Ca2Fe2GeO7 (P-421m)

The starting structure is that of Ca2Al2SiO7 (P-421m), with Al replaced by Fe, and Si replaced by Ge.

VASP relaxed the atoms and the lattice in PBE+U, with PBE PAW potentials (O, Ca_pv, Fe_pv, Ge_d), a 520 eV cutoff, Gaussian smearing of 0.05 eV, U = 5.3 eV on Fe d and 3×3×4 k-points along the computed cell's own vectors. r2SCAN was run once at that geometry, with no U, from the same starting spins. The spins are collinear and spin–orbit coupling is left out, so no moment has an orbital part. An atom's moment is the part within a sphere round it, so the atoms' moments needn't add up to the cell's. In a test, such moments on V to Ni lay typically 0.2 to 0.4 μB from measured ordered moments. In a test, a search of spin orders like the one below ended with antiparallel spins for three in four known antiferromagnets, and with parallel ones for seven in eight ferromagnets.

Computing times, on virtual CPUs of a shared server
Method | k-points | Work | Runs | Total CPU time
PBE+U (VASP) | 3×3×4 | 1 cell of 24 atoms, relaxed | 6 | 1.8 h
r2SCAN (VASP) | 3×3×4 | 1 cell of 24 atoms, fixed geometry | 1 | 61 min
A total includes any relaxation, mostly from another method's geometry, and further runs for band edges, spin states, other properties or references, whose cells and meshes can differ.

The PBE+U formation energy is against the pure elements, each relaxed by the same method but with no U on Fe. It includes the fitted corrections of Wang et al. (2021) that the Materials Project uses: −0.687 eV for each O and −2.256 eV for each Fe. In a test on known compounds, such values lay typically 0.05 eV per atom from measured enthalpies, and over 0.18 in one case of ten. It doesn't show whether the crystal is stable against other compounds.

The crystal is tetragonal (P-421m). Its 24-atom cell in JSON:
{"lattice_angstrom": [[8.0204, 0.0, 0.0], [0.0, 8.0204, 0.0], [0.0, 0.0, 5.2966]], "species": ["O", "O", "O", "O", "O", "O", "O", "O", "O", "O", "O", "O", "O", "O", "Ca", "Ca", "Ca", "Ca", "Fe", "Fe", "Fe", "Fe", "Ge", "Ge"], "fractional": [[0.6408, 0.1408, 0.6804], [0.3958, 0.6463, 0.1943], [0.3592, 0.8592, 0.6804], [0.3537, 0.3958, 0.8057], [0.1408, 0.3592, 0.3196], [0.6463, 0.6042, 0.8057], [0.8537, 0.1042, 0.1943], [0.5, 0.0, 0.199], [0.0, 0.5, 0.801], [0.1463, 0.8958, 0.1943], [0.1042, 0.1463, 0.8057], [0.8592, 0.6408, 0.3196], [0.8958, 0.8537, 0.8057], [0.6042, 0.3537, 0.1943], [0.847, 0.347, 0.4764], [0.153, 0.653, 0.4764], [0.653, 0.847, 0.5236], [0.347, 0.153, 0.5236], [0.6442, 0.1442, 0.0246], [0.3558, 0.8558, 0.0246], [0.8558, 0.6442, 0.9754], [0.1442, 0.3558, 0.9754], [0.0, 0.0, 0.0], [0.5, 0.5, 0.0]]}

Spin moments in μB, in the same order of atoms:
PBE+U: 0.21 −0.10 −0.21 −0.10 −0.21 0.10 0.10 0.00 0.00 −0.10 −0.10 0.21 0.10 0.10 0.00 0.00 0.00 0.00 4.17 −4.17 4.17 −4.17 0.00 0.00
r2SCAN: 0.27 −0.13 −0.27 −0.13 −0.27 0.13 0.13 0.00 0.00 −0.13 −0.13 0.27 0.13 0.13 0.00 0.00 0.00 0.00 3.95 −3.95 3.95 −3.95 0.00 0.00

Net spin moment of the 24-atom cell: PBE+U gives 0.00 μB, r2SCAN gives 0.00 μB
Formation energy: PBE+U gives −2.379 eV/atom
Volume: PBE+U gives 14.20 Å³ per atom

In PBE+U the state given has antiparallel spins that cancel, and a gap at the computed k-points. Its spins started with sizes of 5 μB on Fe. The crystal was first relaxed from a start with parallel spins, and two other patterns of signs were then tried at that geometry. The lower lay 55 meV per atom of Fe below the first state, so it was relaxed in its turn and is the one given. The first had parallel spins, with a net moment of 20.00 μB for this cell. An order that wasn't tried may lie lower. The relaxation kept the symmetry of the atoms and their starting spins. Any distortions of under 0.02 Å were then averaged out.